Relaxed structures: Bi5Sb3Se12

In Bi5Sb3Se12, every Se atom was replaced by S or Te. Each began in the structure of Bi5Sb3Se12, and the atoms and the lattice relaxed within its symmetry.

Bi5Sb3Se12 (Pm), relaxed in r2SCAN (VASP):
{"group": "Pm", "cell": {"a": 11.623, "b": 4.089, "c": 12.393, "beta": 90.12}, "sites": [["Bi", "1a", 0.6722, 0, 0.9791], ["Bi", "1b", 0.1669, 0.5, 0.5252], ["Bi", "1b", 0.3345, 0.5, 0.0235], ["Bi", "1b", 0.5373, 0.5, 0.3539], ["Bi", "1b", 0.9601, 0.5, 0.8507], ["Sb", "1a", 0.0428, 0, 0.1433], ["Sb", "1a", 0.4627, 0, 0.6424], ["Sb", "1a", 0.8271, 0, 0.47], ["Se", "1a", 0.0473, 0, 0.6263], ["Se", "1a", 0.135, 0, 0.9516], ["Se", "1a", 0.3675, 0, 0.451], ["Se", "1a", 0.4507, 0, 0.1306], ["Se", "1a", 0.6967, 0, 0.2906], ["Se", "1a", 0.8031, 0, 0.7891], ["Se", "1b", 0.1905, 0.5, 0.2089], ["Se", "1b", 0.3114, 0.5, 0.7064], ["Se", "1b", 0.5507, 0.5, 0.8765], ["Se", "1b", 0.6299, 0.5, 0.5533], ["Se", "1b", 0.8713, 0.5, 0.0522], ["Se", "1b", 0.9425, 0.5, 0.3756]]}

Bi5Sb3Se12 (Pm), relaxed in PBEsol (VASP):
{"group": "Pm", "cell": {"a": 11.377, "b": 4.06, "c": 11.731, "beta": 90.12}, "sites": [["Bi", "1a", 0.6743, 0, 0.991], ["Bi", "1b", 0.1684, 0.5, 0.5103], ["Bi", "1b", 0.3325, 0.5, 0.0088], ["Bi", "1b", 0.5373, 0.5, 0.3444], ["Bi", "1b", 0.9609, 0.5, 0.8405], ["Sb", "1a", 0.041, 0, 0.1544], ["Sb", "1a", 0.4636, 0, 0.6539], ["Sb", "1a", 0.8262, 0, 0.4838], ["Se", "1a", 0.0486, 0, 0.6269], ["Se", "1a", 0.1344, 0, 0.9484], ["Se", "1a", 0.3664, 0, 0.4485], ["Se", "1a", 0.4474, 0, 0.1314], ["Se", "1a", 0.701, 0, 0.2834], ["Se", "1a", 0.7985, 0, 0.7809], ["Se", "1b", 0.1949, 0.5, 0.2172], ["Se", "1b", 0.3065, 0.5, 0.7151], ["Se", "1b", 0.5543, 0.5, 0.8723], ["Se", "1b", 0.6328, 0.5, 0.5584], ["Se", "1b", 0.8707, 0.5, 0.057], ["Se", "1b", 0.9401, 0.5, 0.3734]]}

Bi5Sb3S12 (Pm), relaxed in PBEsol (VASP):
{"group": "Pm", "cell": {"a": 10.935, "b": 3.917, "c": 11.208, "beta": 90.26}, "sites": [["Bi", "1a", 0.6773, 0, 0.9906], ["Bi", "1b", 0.1712, 0.5, 0.5122], ["Bi", "1b", 0.3296, 0.5, 0.0094], ["Bi", "1b", 0.5302, 0.5, 0.3398], ["Bi", "1b", 0.9659, 0.5, 0.8358], ["S", "1a", 0.0521, 0, 0.6238], ["S", "1a", 0.1306, 0, 0.9538], ["S", "1a", 0.3703, 0, 0.454], ["S", "1a", 0.4447, 0, 0.1279], ["S", "1a", 0.6957, 0, 0.2864], ["S", "1a", 0.803, 0, 0.7842], ["S", "1b", 0.1908, 0.5, 0.2142], ["S", "1b", 0.3122, 0.5, 0.7123], ["S", "1b", 0.5572, 0.5, 0.8771], ["S", "1b", 0.6272, 0.5, 0.5532], ["S", "1b", 0.8763, 0.5, 0.0523], ["S", "1b", 0.9361, 0.5, 0.3774], ["Sb", "1a", 0.0368, 0, 0.1574], ["Sb", "1a", 0.4698, 0, 0.6571], ["Sb", "1a", 0.8229, 0, 0.4811]]}

Bi5Sb3Te12 (Pm), unstable to distortion according to a learned potential, relaxed in PBEsol (VASP):
{"group": "Pm", "cell": {"a": 12.143, "b": 4.289, "c": 12.604, "beta": 90.0}, "sites": [["Bi", "1a", 0.1671, 0, 0.4905], ["Bi", "1a", 0.3334, 0, 0.9906], ["Bi", "1a", 0.5421, 0, 0.6501], ["Bi", "1a", 0.9578, 0, 0.1533], ["Bi", "1b", 0.672, 0.5, 0.0093], ["Sb", "1b", 0.0429, 0.5, 0.85], ["Sb", "1b", 0.4599, 0.5, 0.351], ["Sb", "1b", 0.828, 0.5, 0.5147], ["Te", "1a", 0.1974, 0, 0.7818], ["Te", "1a", 0.303, 0, 0.2842], ["Te", "1a", 0.551, 0, 0.1314], ["Te", "1a", 0.6384, 0, 0.4367], ["Te", "1a", 0.8654, 0, 0.9379], ["Te", "1a", 0.9443, 0, 0.6297], ["Te", "1b", 0.0465, 0.5, 0.37], ["Te", "1b", 0.1376, 0.5, 0.0571], ["Te", "1b", 0.3631, 0.5, 0.5573], ["Te", "1b", 0.4498, 0.5, 0.8658], ["Te", "1b", 0.7045, 0.5, 0.718], ["Te", "1b", 0.7958, 0.5, 0.2207]]}

Bi5Sb3S12 (Pm), held on the lattice of Bi5Sb3Se12, relaxed in r2SCAN (VASP):
{"group": "Pm", "cell": {"a": 11.63, "b": 4.089, "c": 12.388, "beta": 90.12}, "sites": [["Bi", "1a", 0.6772, 0, 0.9764], ["Bi", "1b", 0.1683, 0.5, 0.5308], ["Bi", "1b", 0.3322, 0.5, 0.0318], ["Bi", "1b", 0.5303, 0.5, 0.3575], ["Bi", "1b", 0.9658, 0.5, 0.8594], ["S", "1a", 0.0606, 0, 0.6206], ["S", "1a", 0.1279, 0, 0.9556], ["S", "1a", 0.376, 0, 0.4506], ["S", "1a", 0.4408, 0, 0.1242], ["S", "1a", 0.6846, 0, 0.3032], ["S", "1a", 0.8162, 0, 0.8074], ["S", "1b", 0.1824, 0.5, 0.1933], ["S", "1b", 0.3217, 0.5, 0.6876], ["S", "1b", 0.564, 0.5, 0.8902], ["S", "1b", 0.6158, 0.5, 0.5466], ["S", "1b", 0.8851, 0.5, 0.0507], ["S", "1b", 0.9269, 0.5, 0.3844], ["Sb", "1a", 0.0412, 0, 0.1359], ["Sb", "1a", 0.4645, 0, 0.6315], ["Sb", "1a", 0.8185, 0, 0.4624]]}

Bi5Sb3S12 (Pm), held on the lattice of Bi5Sb3Se12, relaxed in PBEsol (VASP):
{"group": "Pm", "cell": {"a": 11.376, "b": 4.06, "c": 11.731, "beta": 90.12}, "sites": [["Bi", "1a", 0.6772, 0, 0.9809], ["Bi", "1b", 0.1709, 0.5, 0.5244], ["Bi", "1b", 0.3299, 0.5, 0.0241], ["Bi", "1b", 0.53, 0.5, 0.3499], ["Bi", "1b", 0.9671, 0.5, 0.8489], ["S", "1a", 0.0565, 0, 0.6202], ["S", "1a", 0.1298, 0, 0.9533], ["S", "1a", 0.3734, 0, 0.4512], ["S", "1a", 0.4426, 0, 0.125], ["S", "1a", 0.6871, 0, 0.2954], ["S", "1a", 0.8138, 0, 0.7963], ["S", "1b", 0.1829, 0.5, 0.2031], ["S", "1b", 0.32, 0.5, 0.6995], ["S", "1b", 0.5611, 0.5, 0.885], ["S", "1b", 0.6208, 0.5, 0.5506], ["S", "1b", 0.8811, 0.5, 0.0518], ["S", "1b", 0.9306, 0.5, 0.383], ["Sb", "1a", 0.0379, 0, 0.1445], ["Sb", "1a", 0.4674, 0, 0.6425], ["Sb", "1a", 0.82, 0, 0.4703]]}
